Relaxed structures: HfZr3C3N

Biaxial strain was applied to HfZr3C3N in the (11-20) plane. Positive strain is tensile. The atoms and the rest of the lattice relaxed, so that the only stress is the imposed one.

HfZr3C3N (R3m), -0.8% biaxial strain in the (11-20) plane, relaxed in PBEsol (Quantum ESPRESSO):
{"group": "Cm", "cell": {"a": 5.628, "b": 3.289, "c": 10.759, "beta": 100.04}, "sites": [["C", "2a", 0.0003, 0.5, 0.5008], ["C", "2a", 0.248, 0.5, 0.2445], ["C", "2a", 0.2526, 0, 0.7574], ["Hf", "2a", 0.1252, 0.5, 0.873], ["N", "2a", 0.499, 0.5, 0.9973], ["Zr", "2a", 0.125, 0, 0.3757], ["Zr", "2a", 0.3745, 0, 0.1263], ["Zr", "2a", 0.3753, 0.5, 0.6249]]}

HfZr3C3N (R3m), +0.8% biaxial strain in the (11-20) plane, relaxed in PBEsol (Quantum ESPRESSO):
{"group": "Cm", "cell": {"a": 5.719, "b": 3.262, "c": 10.933, "beta": 100.04}, "sites": [["C", "2a", 0.2476, 0.5, 0.2424], ["C", "2a", 0.2517, 0, 0.7556], ["C", "2a", 0.4997, 0, 0.4991], ["Hf", "2a", 0.3769, 0, 0.1274], ["N", "2a", 0.0008, 0, 0.0028], ["Zr", "2a", 0.1234, 0.5, 0.8732], ["Zr", "2a", 0.1255, 0, 0.3753], ["Zr", "2a", 0.3744, 0.5, 0.6241]]}

HfZr3C3N (R3m), +1.6% biaxial strain in the (11-20) plane, relaxed in PBEsol (Quantum ESPRESSO):
{"group": "Cm", "cell": {"a": 5.764, "b": 3.25, "c": 11.019, "beta": 100.04}, "sites": [["C", "2a", 0.0003, 0.5, 0.5009], ["C", "2a", 0.2486, 0.5, 0.2444], ["C", "2a", 0.2522, 0, 0.7576], ["Hf", "2a", 0.1218, 0.5, 0.8724], ["N", "2a", 0.4993, 0.5, 0.9971], ["Zr", "2a", 0.126, 0, 0.3759], ["Zr", "2a", 0.374, 0.5, 0.6246], ["Zr", "2a", 0.3779, 0, 0.1271]]}

HfZr3C3N (R3m), +1.6% biaxial strain in the (11-20) plane, other dimensions held, relaxed in PBEsol (Quantum ESPRESSO):
{"group": "Cm", "cell": {"a": 5.764, "b": 3.276, "c": 11.019, "beta": 100.04}, "sites": [["C", "2a", 0.2477, 0.5, 0.2423], ["C", "2a", 0.2516, 0, 0.7557], ["C", "2a", 0.4997, 0, 0.4991], ["Hf", "2a", 0.3775, 0, 0.1277], ["N", "2a", 0.0008, 0, 0.0029], ["Zr", "2a", 0.1228, 0.5, 0.8729], ["Zr", "2a", 0.1258, 0, 0.3755], ["Zr", "2a", 0.3742, 0.5, 0.624]]}
